Relaxed structures: NaI

Films of NaI were cut with (001) or (110) faces. Each has the bulk's composition, and bare surfaces. The in-plane lattice was held at the bulk's, and all atoms relaxed.

NaI (Fm-3m), relaxed in r2SCAN (VASP):
{"group": "Fm-3m", "cell": {"a": 6.446}, "sites": [["I", "4b", 0, 0, 0.5], ["Na", "4a", 0, 0, 0]]}

The (001) surface of NaI (Fm-3m), 12.8 Å film, relaxed in r2SCAN (VASP):
8
Lattice="4.5581 0 0 0 4.5581 0 0 0 22.6072" pbc="T T F"
I 0 0 6.383
Na 2.279 2.279 6.581
Na 0 0 9.616
I 2.279 2.279 9.723
I 0 0 12.884
Na 2.279 2.279 12.991
Na 0 0 16.027
I 2.279 2.279 16.224

The (001) surface of NaI (Fm-3m), 12.8 Å film, relaxed in PBEsol (Quantum ESPRESSO):
8
Lattice="4.532 0 0 0 4.532 0 0 0 22.6072" pbc="T T F"
I 0 0 6.424
Na 2.266 2.266 6.623
Na 0 0 9.626
I 2.266 2.266 9.746
I 0 0 12.861
Na 2.266 2.266 12.981
Na 0 0 15.984
I 2.266 2.266 16.183

The (001) surface of NaI (Fm-3m), 12.8 Å film, relaxed in PBE (GPAW):
8
Lattice="4.6181 0 0 0 4.6181 0 0 0 22.6072" pbc="T T F"
I 0 0 6.328
Na 2.309 2.309 6.55
Na 0 0 9.584
I 2.309 2.309 9.711
I 0 0 12.896
Na 2.309 2.309 13.023
Na 0 0 16.058
I 2.309 2.309 16.279

The (110) surface of NaI (Fm-3m), 11.3 Å film, relaxed in r2SCAN (VASP):
10
Lattice="6.4462 0 0 0 4.5581 0 0 0 22.0577" pbc="T T F"
I 0 2.279 6.413
Na 3.223 2.279 6.713
Na 0 0 8.613
I 3.223 0 8.773
I 0 2.279 11.029
Na 3.223 2.279 11.029
I 3.223 0 13.285
Na 0 0 13.445
Na 3.223 2.279 15.345
I 0 2.279 15.644

The (110) surface of NaI (Fm-3m), 11.3 Å film, relaxed in PBE (GPAW):
10
Lattice="6.531 0 0 0 4.6181 0 0 0 22.0577" pbc="T T F"
I 0 2.309 6.37
Na 3.266 2.309 6.674
Na 0 0 8.582
I 3.266 0 8.737
I 0 2.309 11.029
Na 3.266 2.309 11.029
I 3.266 0 13.32
Na 0 0 13.475
Na 3.266 2.309 15.384
I 0 2.309 15.688
